Relaxed structures: Ba4SrO5

In Ba4SrO5, every Sr atom was replaced by Mg, Ca, Cd or Pb. Each began in the structure of Ba4SrO5, and the atoms and the lattice relaxed within its symmetry.

Ba4SrO5 (I4/m), relaxed in PBEsol (our DFT code):
{"group": "I4/m", "cell": {"a": 8.568, "c": 5.421}, "sites": [["Ba", "8h", 0.1015, 0.7023, 0.5], ["O", "2b", 0, 0, 0.5], ["O", "8h", 0.0959, 0.7136, 0], ["Sr", "2a", 0, 0, 0]]}

Ba4SrO5 (I4/m), relaxed in SCAN+rVV10 (VASP):
{"group": "I4/m", "cell": {"a": 8.611, "c": 5.446}, "sites": [["Ba", "8h", 0.1009, 0.7021, 0.5], ["O", "2b", 0, 0, 0.5], ["O", "8h", 0.0956, 0.7134, 0], ["Sr", "2a", 0, 0, 0]]}

Ba4SrO5 (I4/m), relaxed in rSCAN (VASP):
{"group": "I4/m", "cell": {"a": 8.637, "c": 5.463}, "sites": [["Ba", "8h", 0.1014, 0.7023, 0.5], ["O", "2b", 0, 0, 0.5], ["O", "8h", 0.0955, 0.7134, 0], ["Sr", "2a", 0, 0, 0]]}

Ba4MgO5 (I4/m), unstable to distortion according to a learned potential, relaxed in PBEsol (our DFT code):
{"group": "I4/m", "cell": {"a": 8.273, "c": 5.35}, "sites": [["Ba", "8h", 0.1037, 0.7059, 0.5], ["Mg", "2a", 0, 0, 0], ["O", "2b", 0, 0, 0.5], ["O", "8h", 0.0881, 0.7444, 0]]}

Ba4MgO5 (I4/m), unstable to distortion according to a learned potential, relaxed in r2SCAN (our DFT code):
{"group": "I4/m", "cell": {"a": 8.335, "c": 5.406}, "sites": [["Ba", "8h", 0.1043, 0.7064, 0.5], ["Mg", "2a", 0, 0, 0], ["O", "2b", 0, 0, 0.5], ["O", "8h", 0.0865, 0.7457, 0]]}

Ba4MgO5 (I4/m), unstable to distortion according to a learned potential, relaxed in SCAN+rVV10 (VASP):
{"group": "I4/m", "cell": {"a": 8.287, "c": 5.371}, "sites": [["Ba", "8h", 0.1028, 0.7057, 0.5], ["Mg", "2a", 0, 0, 0], ["O", "2b", 0, 0, 0.5], ["O", "8h", 0.0874, 0.7469, 0]]}

Ba4MgO5 (I4/m), unstable to distortion according to a learned potential, relaxed in rSCAN (VASP):
{"group": "I4/m", "cell": {"a": 8.315, "c": 5.396}, "sites": [["Ba", "8h", 0.1042, 0.7063, 0.5], ["Mg", "2a", 0, 0, 0], ["O", "2b", 0, 0, 0.5], ["O", "8h", 0.0866, 0.7465, 0]]}

Ba4CaO5 (I4/m), unstable to distortion according to a learned potential, relaxed in SCAN+rVV10 (VASP):
{"group": "I4/m", "cell": {"a": 8.498, "c": 5.399}, "sites": [["Ba", "8h", 0.1019, 0.7038, 0.5], ["Ca", "2a", 0, 0, 0], ["O", "2b", 0, 0, 0.5], ["O", "8h", 0.0919, 0.7259, 0]]}

Ba4CaO5 (I4/m), unstable to distortion according to a learned potential, relaxed in rSCAN (VASP):
{"group": "I4/m", "cell": {"a": 8.523, "c": 5.415}, "sites": [["Ba", "8h", 0.1031, 0.7042, 0.5], ["Ca", "2a", 0, 0, 0], ["O", "2b", 0, 0, 0.5], ["O", "8h", 0.0915, 0.7263, 0]]}

Ba4CdO5 (I4/m), unstable to distortion according to a learned potential, relaxed in PBEsol (our DFT code):
{"group": "I4/m", "cell": {"a": 8.377, "c": 5.414}, "sites": [["Ba", "8h", 0.1021, 0.7062, 0.5], ["Cd", "2a", 0, 0, 0], ["O", "2b", 0, 0, 0.5], ["O", "8h", 0.0926, 0.7221, 0]]}

Ba4CdO5 (I4/m), unstable to distortion according to a learned potential, relaxed in r2SCAN (our DFT code):
{"group": "I4/m", "cell": {"a": 8.453, "c": 5.46}, "sites": [["Ba", "8h", 0.1024, 0.7064, 0.5], ["Cd", "2a", 0, 0, 0], ["O", "2b", 0, 0, 0.5], ["O", "8h", 0.0914, 0.724, 0]]}

Ba4CdO5 (I4/m), unstable to distortion according to a learned potential, relaxed in SCAN+rVV10 (VASP):
{"group": "I4/m", "cell": {"a": 8.415, "c": 5.434}, "sites": [["Ba", "8h", 0.1016, 0.706, 0.5], ["Cd", "2a", 0, 0, 0], ["O", "2b", 0, 0, 0.5], ["O", "8h", 0.0918, 0.7234, 0]]}

Ba4CdO5 (I4/m), unstable to distortion according to a learned potential, relaxed in rSCAN (VASP):
{"group": "I4/m", "cell": {"a": 8.444, "c": 5.451}, "sites": [["Ba", "8h", 0.1022, 0.7062, 0.5], ["Cd", "2a", 0, 0, 0], ["O", "2b", 0, 0, 0.5], ["O", "8h", 0.0917, 0.7234, 0]]}

Ba4PbO5 (I4/m), unstable to distortion according to a learned potential, relaxed in PBEsol (our DFT code):
{"group": "I4/m", "cell": {"a": 8.572, "c": 5.431}, "sites": [["Ba", "8h", 0.1027, 0.7029, 0.5], ["O", "2b", 0, 0, 0.5], ["O", "8h", 0.0981, 0.7033, 0], ["Pb", "2a", 0, 0, 0]]}

Ba4PbO5 (I4/m), unstable to distortion according to a learned potential, relaxed in r2SCAN (our DFT code):
{"group": "I4/m", "cell": {"a": 8.652, "c": 5.483}, "sites": [["Ba", "8h", 0.1026, 0.703, 0.5], ["O", "2b", 0, 0, 0.5], ["O", "8h", 0.0975, 0.7046, 0], ["Pb", "2a", 0, 0, 0]]}

Ba4PbO5 (I4/m), unstable to distortion according to a learned potential, relaxed in SCAN+rVV10 (VASP):
{"group": "I4/m", "cell": {"a": 8.611, "c": 5.454}, "sites": [["Ba", "8h", 0.1023, 0.703, 0.5], ["O", "2b", 0, 0, 0.5], ["O", "8h", 0.0976, 0.7039, 0], ["Pb", "2a", 0, 0, 0]]}

Ba4PbO5 (I4/m), unstable to distortion according to a learned potential, relaxed in rSCAN (VASP):
{"group": "I4/m", "cell": {"a": 8.63, "c": 5.468}, "sites": [["Ba", "8h", 0.1027, 0.7032, 0.5], ["O", "2b", 0, 0, 0.5], ["O", "8h", 0.0971, 0.7058, 0], ["Pb", "2a", 0, 0, 0]]}

Ba4CdO5 (I4/m), held on the lattice of Ba4SrO5, relaxed in HSE06 (our DFT code):
{"group": "I4/m", "cell": {"a": 8.631, "c": 5.462}, "sites": [["Ba", "8h", 0.1062, 0.7081, 0.5], ["Cd", "2a", 0, 0, 0], ["O", "2b", 0, 0, 0.5], ["O", "8h", 0.0911, 0.7242, 0]]}

Ba4CdO5 (I4/m), held on the lattice of Ba4SrO5, relaxed in PBEsol (our DFT code):
{"group": "I4/m", "cell": {"a": 8.568, "c": 5.421}, "sites": [["Ba", "8h", 0.1045, 0.7077, 0.5], ["Cd", "2a", 0, 0, 0], ["O", "2b", 0, 0, 0.5], ["O", "8h", 0.0924, 0.7217, 0]]}

Ba4CdO5 (I4/m), held on the lattice of Ba4SrO5, relaxed in r2SCAN (our DFT code):
{"group": "I4/m", "cell": {"a": 8.649, "c": 5.472}, "sites": [["Ba", "8h", 0.1049, 0.7079, 0.5], ["Cd", "2a", 0, 0, 0], ["O", "2b", 0, 0, 0.5], ["O", "8h", 0.0911, 0.724, 0]]}

Ba4CdO5 (I4/m), held on the lattice of Ba4SrO5, relaxed in SCAN+rVV10 (VASP):
{"group": "I4/m", "cell": {"a": 8.611, "c": 5.446}, "sites": [["Ba", "8h", 0.1035, 0.7075, 0.5], ["Cd", "2a", 0, 0, 0], ["O", "2b", 0, 0, 0.5], ["O", "8h", 0.0915, 0.723, 0]]}

Ba4CdO5 (I4/m), held on the lattice of Ba4SrO5, relaxed in rSCAN (VASP):
{"group": "I4/m", "cell": {"a": 8.637, "c": 5.463}, "sites": [["Ba", "8h", 0.1046, 0.7077, 0.5], ["Cd", "2a", 0, 0, 0], ["O", "2b", 0, 0, 0.5], ["O", "8h", 0.0914, 0.7232, 0]]}
